Relaxed structures: Hf2ZrCN2

In Hf2ZrCN2, a fraction x of the Zr atoms was replaced by Nb. Every composition used one cell of 12 atoms with 2 of these sites, and the atoms and the lattice relaxed.

Hf2ZrCN2 (Fmm2), relaxed in PBEsol (VASP):
{"group": "Fmm2", "cell": {"a": 4.546, "b": 4.547, "c": 13.686}, "sites": [["C", "4a", 0, 0, 0.1648], ["Hf", "4a", 0, 0, 0.0016], ["Hf", "4a", 0, 0, 0.667], ["N", "4a", 0, 0, 0.5001], ["N", "4a", 0, 0, 0.835], ["Zr", "4a", 0, 0, 0.3314]]}
